Crystal record: HfZrTi2S8 (P422)

HfZrTi2S8 was derived from HfZrTi2O8 (P222; itself made from HfO2 by substitution) by replacing O by S.

How was it computed?
The geometry is from PBEsol (VASP, 520 eV cutoff) under symmetry constraints. Single-point runs followed with the hybrid HSE06 (VASP) and local-orbital PBEsol+U (SIESTA; U = 3.5 eV on Ti 3d). Values from the machine-learned potential MACE-MPA-0 follow a separate relaxation.

Computing times, on virtual CPUs of a shared server
Method | k-points | One run
PBEsol (VASP) | 4×4×4 | not given
PBEsol+U (SIESTA) | 4×4×4 | 3.3 min on 4 CPUs
r2SCAN (VASP) | 4×4×4 | not given
HSE06 (VASP) | 2×2×2 | not given
MACE-MPA-0 | n/a | under 1 s on 1 CPU
One run is the wall time to compute the 12-atom cell from scratch, at fixed geometry with those k-points, plus any analysis of its bands, orbitals and charges, which differs between methods.

A machine-learned potential finds that this structure, once disturbed, distorts and gains at least 105 meV per atom. The formation energy's elemental references include the S8 molecule.

Where are the atoms?
data_HfZrTi2S8
_symmetry_space_group_name_H-M 'P422'
_symmetry_Int_Tables_number 89
_cell_length_a 6.187
_cell_length_b 6.187
_cell_length_c 5.938
_cell_angle_alpha 90
_cell_angle_beta 90
_cell_angle_gamma 90
loop_
_atom_site_label
_atom_site_fract_x
_atom_site_fract_y
_atom_site_fract_z
S1 0.1975 0.3053 0.2365
Ti1 0 0.5 0.5
Zr1 0 0 0
Hf1 0.5 0.5 0

Hf has 8 S at 2.63 Å; Zr has 8 S at 2.65 Å; Ti has 8 S at 2.32 to 3.09 Å.

What does the calculation predict?
Property | Method and value
Band gap (eV) | PBEsol gives 0.03, HSE06 gives 0.97, PBEsol+U gives 0.29
Formation energy (eV/atom) | PBEsol gives −1.235, MACE-MPA-0 gives −1.146
Volume per atom (Å³) | PBEsol gives 18.94, MACE-MPA-0 gives 19.68
Highest TO phonon at Γ (cm⁻¹) | PBEsol gives 392, MACE-MPA-0 gives 332

The PBEsol gap is so narrow that the bands may be crossed or inverted.

What is known of its stability?
At 0 K, PBEsol finds it unstable, with imaginary vibration at the zone centre (down to 79i cm⁻¹).